Crystal record: NiWS4 (P2/c)

This crystal was modelled from NiWO4 (P2/c) by replacing O by S.

Structure relaxed by r2SCAN in our DFT code. Relaxed separately: PBEsol (our DFT code) and the hybrid HISS (our DFT code).

Computing times, on virtual CPUs of a shared AMD EPYC server
Method | k-points | One run
r2SCAN (our DFT code) | 6×5×5 | 61 s on 1 CPU
r2SCAN (VASP) | 6×5×5 | not given
PBEsol (our DFT code) | 6×5×5 | 40 s on 1 CPU
r2SCAN (our DFT code, second run) | 6×5×5 | 50 s on 1 CPU
MS0 (VASP) | 6×5×5 | not given
HISS (our DFT code) | 6×5×5 | 88 s on 4 CPUs
HSE06 (VASP) | 3×3×3 | not given
PBEsol+DMFT (w2dynamics) | 8×6×6 | not given
One run is the wall time to compute the 12-atom cell from scratch, at fixed geometry with those k-points, plus any analysis of its bands, orbitals and charges, which differs between methods. DMFT's k-points and times are for primitive cells, which can have fewer atoms, and one run covers its bands and all the iterations of its loop.

A machine-learned potential finds that this structure, once disturbed, distorts and gains at least 5 meV per atom. The properties listed below are for a state with no moment on Ni. The formation energy's elemental references include the S8 molecule. HISS tends to make a metal's bands too wide and its moments too large, so a GGA is often nearer to measurement. HISS is a doubly range-separated hybrid on PBE, with exact exchange only at middle range. The density of states is a broadened average over interpolated bands, and can be 20% or more from the value at the Fermi level itself.

The crystal is monoclinic (P2/c). Its primitive cell in POSCAR format:
NiWS4
1.0
5.1522 0 -0.0604
0 6.6444 0
-0.0673 0 5.8188
S Ni W
8 2 2
Direct
0.2532 0.1112 0.0769
0.7468 0.8888 0.9231
0.7468 0.1112 0.4231
0.2532 0.8888 0.5769
0.2258 0.3831 0.5731
0.7742 0.6169 0.4269
0.7742 0.3831 0.9269
0.2258 0.6169 0.0731
0 0.132 0.75
0 0.868 0.25
0.5 0.6301 0.75
0.5 0.3699 0.25

Property | r2SCAN | PBEsol | HISS
Formation energy (eV/atom) | −0.418 | −0.431 | n/a
Volume per atom (Å³) | 16.60 | 15.80 | 16.03
Density of states within 0.4 eV of E_F (states/eV per atom) | 0.56 | 0.60 | 0.37

It has no band gap in r2SCAN, and the states at the Fermi level are mainly S p, Ni d and W d. It has none in HISS either. Dynamical mean-field theory (PBEsol+DMFT in w2dynamics; U = 8.9 eV and J = 0.93 eV on Ni d; a static U of 3 eV on S p) describes the paramagnet at 600 K. Such results depend on U and J, and some true Mott insulators stay metals. The paramagnet is a Fermi liquid. It has a mass enhancement of 1.1 and no large unscreened d moment.